Crystal record: Sr2CaZr3O9 (Cmmm)

This crystal was modelled from Sr2CaRu3O9 (Cmmm; itself made from SrRuO3 by substitution) by replacing Ru by Zr.

We optimised the atoms and lattice with plane-wave LDA in VASP, keeping the symmetry. For comparison we relaxed it with the machine-learned potential SevenNet-0.

Computing times, on virtual CPUs of a shared server
Method | k-points | One run
LDA (VASP) | 6×6×8 | 2.8 min on 8 CPUs
SevenNet-0 | n/a | under 1 s on 1 CPU
One run is the wall time to compute the 15-atom cell from scratch, at fixed geometry with those k-points, plus any analysis of its bands, orbitals and charges, which differs between methods.

A machine-learned potential finds that this structure, once disturbed, distorts and gains at least 56 meV per atom.

data_Sr2CaZr3O9
_symmetry_space_group_name_H-M 'Cmmm'
_symmetry_Int_Tables_number 65
_cell_length_a 5.798
_cell_length_b 17.365
_cell_length_c 4.079
_cell_angle_alpha 90
_cell_angle_beta 90
_cell_angle_gamma 90
loop_
_atom_site_label
_atom_site_fract_x
_atom_site_fract_y
_atom_site_fract_z
O1 0.2544 0.0838 0
O2 0 0.1524 0.5
O3 0 0.5 0.5
O4 0.25 0.25 0
Ca1 0 0 0.5
Sr1 0 0.3427 0.5
Zr1 0 0.1662 0
Zr2 0 0.5 0

Zr has 6 O at 2.04 to 2.06 Å.

At 0 K, SevenNet-0 finds it unstable, with imaginary vibration at the zone centre (down to 155i cm⁻¹).

Property | LDA | SevenNet-0
Band gap (eV) | 3.25 | n/a
Formation energy (eV/atom) | −3.609 | −3.178
Volume per atom (Å³) | 13.69 | 14.67
Harmonic-mean electron mass (m_e) | 0.487 | n/a
Harmonic-mean hole mass (m_e) | 1.24 | n/a

In LDA the gap is indirect; the valence edge is mainly O p; the conduction edge is mainly Zr d. Local-orbital PBE in the program CP2K has no result, as it failed a test of convergence.